Relaxed structures: FePtNi5

The amount of Co in FePtNi5 was varied, by putting it in place of one Ni atom (site 3 of 5) in cells of 28 and 7 atoms. In each cell the atoms and the lattice relaxed.

Co substituting for Ni (site 3 of 5) in FePtNi5 (R3m), 5% Co, spin-polarized, relaxed in PBEsol:
{"group": "R3m", "cell": {"a": 5.109, "c": 42.52}, "sites": [["Co", "3a", 0, 0, 0.5757], ["Fe", "3a", 0, 0, 0.4264], ["Fe", "9b", 0.1668, 0.3336, 0.7598], ["Ni", "3a", 0, 0, 0.0003], ["Ni", "3a", 0, 0, 0.139], ["Ni", "3a", 0, 0, 0.2877], ["Ni", "3a", 0, 0, 0.7133], ["Ni", "9b", 0.0001, 0.5, 0.0001], ["Ni", "9b", 0.0001, 0.5, 0.7134], ["Ni", "9b", 0.0003, 0.5001, 0.1391], ["Ni", "9b", 0.0011, 0.5005, 0.2875], ["Ni", "9b", 0.1667, 0.3334, 0.909], ["Pt", "3a", 0, 0, 0.8576], ["Pt", "9b", 0, 0.5, 0.8578]]}

Co substituting for Ni (site 3 of 5) in FePtNi5 (R3m), 20% Co, spin-polarized, relaxed in PBEsol:
7
Lattice="2.5506 0 0 -1.2753 -2.2089 0 0 1.4726 -14.2149" pbc="T T T"
Ni 1.275 -0.736 -14.201
Ni 0 0 -12.219
Fe 1.275 0.736 -10.247
Ni 1.275 -0.736 -8.284
Pt 0 0 -6.067
Co 0 -1.473 -3.882
Ni 1.275 -0.736 -1.959
